Relaxed structures: TiB2

A uniaxial stress strained TiB2 along [11-20]. Positive strain is tensile. The atoms and the rest of the lattice relaxed, so that the only stress is the imposed one.

TiB2 (P6/mmm), relaxed in BLYP (VASP):
{"group": "P6/mmm", "cell": {"a": 3.044, "c": 3.293}, "sites": [["B", "2d", "1/3", "2/3", 0.5], ["Ti", "1a", 0, 0, 0]]}

TiB2 (P6/mmm), +1.2% uniaxial strain along [11-20], relaxed in r2SCAN (our DFT code):
{"group": "Cmmm", "cell": {"a": 3.061, "b": 5.236, "c": 3.214}, "sites": [["B", "4j", 0, 0.3332, 0.5], ["Ti", "2a", 0, 0, 0]]}

TiB2 (P6/mmm), +1.2% uniaxial strain along [11-20], relaxed in PBEsol (GPAW):
{"group": "Cmmm", "cell": {"a": 3.055, "b": 5.224, "c": 3.182}, "sites": [["B", "4j", 0, 0.3331, 0.5], ["Ti", "2a", 0, 0, 0]]}

TiB2 (P6/mmm), +1.2% uniaxial strain along [11-20], relaxed in BLYP (VASP):
{"group": "Cmmm", "cell": {"a": 3.08, "b": 5.267, "c": 3.285}, "sites": [["B", "4j", 0, 0.3332, 0.5], ["Ti", "2a", 0, 0, 0]]}

TiB2 (P6/mmm), +1.2% uniaxial strain along [11-20], relaxed in HSE06 (our DFT code):
{"group": "Cmmm", "cell": {"a": 3.051, "b": 5.217, "c": 3.192}, "sites": [["B", "4j", 0, 0.3332, 0.5], ["Ti", "2a", 0, 0, 0]]}

TiB2 (P6/mmm), +2.4% uniaxial strain along [11-20], relaxed in r2SCAN (our DFT code):
{"group": "Cmmm", "cell": {"a": 3.098, "b": 5.231, "c": 3.207}, "sites": [["B", "4j", 0, 0.333, 0.5], ["Ti", "2a", 0, 0, 0]]}

TiB2 (P6/mmm), +2.4% uniaxial strain along [11-20], relaxed in PBEsol (GPAW):
{"group": "Cmmm", "cell": {"a": 3.091, "b": 5.22, "c": 3.174}, "sites": [["B", "4j", 0, 0.3329, 0.5], ["Ti", "2a", 0, 0, 0]]}

TiB2 (P6/mmm), +2.4% uniaxial strain along [11-20], relaxed in BLYP (VASP):
{"group": "Cmmm", "cell": {"a": 3.117, "b": 5.262, "c": 3.277}, "sites": [["B", "4j", 0, 0.3332, 0.5], ["Ti", "2a", 0, 0, 0]]}

TiB2 (P6/mmm), +2.4% uniaxial strain along [11-20], relaxed in HSE06 (our DFT code):
{"group": "Cmmm", "cell": {"a": 3.087, "b": 5.214, "c": 3.186}, "sites": [["B", "4j", 0, 0.3331, 0.5], ["Ti", "2a", 0, 0, 0]]}

TiB2 (P6/mmm), +3.6% uniaxial strain along [11-20], relaxed in r2SCAN (our DFT code):
{"group": "Cmmm", "cell": {"a": 3.134, "b": 5.228, "c": 3.201}, "sites": [["B", "4j", 0, 0.3329, 0.5], ["Ti", "2a", 0, 0, 0]]}

TiB2 (P6/mmm), +3.6% uniaxial strain along [11-20], relaxed in PBEsol (GPAW):
{"group": "Cmmm", "cell": {"a": 3.127, "b": 5.216, "c": 3.167}, "sites": [["B", "4j", 0, 0.3327, 0.5], ["Ti", "2a", 0, 0, 0]]}

TiB2 (P6/mmm), +3.6% uniaxial strain along [11-20], relaxed in BLYP (VASP):
{"group": "Cmmm", "cell": {"a": 3.153, "b": 5.257, "c": 3.27}, "sites": [["B", "4j", 0, 0.3332, 0.5], ["Ti", "2a", 0, 0, 0]]}

TiB2 (P6/mmm), +3.6% uniaxial strain along [11-20], relaxed in HSE06 (our DFT code):
{"group": "Cmmm", "cell": {"a": 3.123, "b": 5.211, "c": 3.179}, "sites": [["B", "4j", 0, 0.333, 0.5], ["Ti", "2a", 0, 0, 0]]}

TiB2 (P6/mmm), +3.6% uniaxial strain along [11-20], other dimensions held, relaxed in r2SCAN (our DFT code):
{"group": "Cmmm", "cell": {"a": 3.134, "b": 5.24, "c": 3.222}, "sites": [["B", "4j", 0, 0.333, 0.5], ["Ti", "2a", 0, 0, 0]]}

TiB2 (P6/mmm), +3.6% uniaxial strain along [11-20], other dimensions held, relaxed in PBEsol (GPAW):
{"group": "Cmmm", "cell": {"a": 3.127, "b": 5.229, "c": 3.189}, "sites": [["B", "4j", 0, 0.3328, 0.5], ["Ti", "2a", 0, 0, 0]]}

TiB2 (P6/mmm), +3.6% uniaxial strain along [11-20], other dimensions held, relaxed in BLYP (VASP):
{"group": "Cmmm", "cell": {"a": 3.153, "b": 5.272, "c": 3.293}, "sites": [["B", "4j", 0, 0.3332, 0.5], ["Ti", "2a", 0, 0, 0]]}

TiB2 (P6/mmm), +3.6% uniaxial strain along [11-20], other dimensions held, relaxed in HSE06 (our DFT code):
{"group": "Cmmm", "cell": {"a": 3.123, "b": 5.221, "c": 3.199}, "sites": [["B", "4j", 0, 0.333, 0.5], ["Ti", "2a", 0, 0, 0]]}
